Relaxed structures: TaNbN2

A uniaxial stress strained TaNbN2 along [001]. Positive strain is tensile. Indices refer to the conventional cell of the ordered crystal (Imm2). On the hexagonal axes of the simpler crystal in which Nb and Ta aren't told apart, [001] is of the type <10-10>. The atoms and the rest of the lattice relaxed, so that the only stress is the imposed one.

TaNbN2 (Imm2), +1% uniaxial strain along [001], relaxed in PBE (GPAW):
{"group": "Imm2", "cell": {"a": 2.944, "b": 5.769, "c": 5.165}, "sites": [["N", "4d", 0, 0.2491, 0.3335], ["Nb", "2a", 0, 0, 0.6674], ["Ta", "2b", 0, 0.5, 0.6656]]}

TaNbN2 (Imm2), +2% uniaxial strain along [001], relaxed in PBE (GPAW):
{"group": "Imm2", "cell": {"a": 2.937, "b": 5.761, "c": 5.216}, "sites": [["N", "4d", 0, 0.2491, 0.3336], ["Nb", "2a", 0, 0, 0.6673], ["Ta", "2b", 0, 0.5, 0.6654]]}

TaNbN2 (Imm2), +3% uniaxial strain along [001], relaxed in PBE (GPAW):
{"group": "Imm2", "cell": {"a": 2.93, "b": 5.754, "c": 5.267}, "sites": [["N", "4d", 0, 0.2491, 0.3337], ["Nb", "2a", 0, 0, 0.6673], ["Ta", "2b", 0, 0.5, 0.6653]]}

TaNbN2 (Imm2), +3% uniaxial strain along [001], other dimensions held, relaxed in PBE (GPAW):
{"group": "Imm2", "cell": {"a": 2.953, "b": 5.776, "c": 5.267}, "sites": [["N", "4d", 0, 0.249, 0.3335], ["Nb", "2a", 0, 0, 0.6674], ["Ta", "2b", 0, 0.5, 0.6655]]}
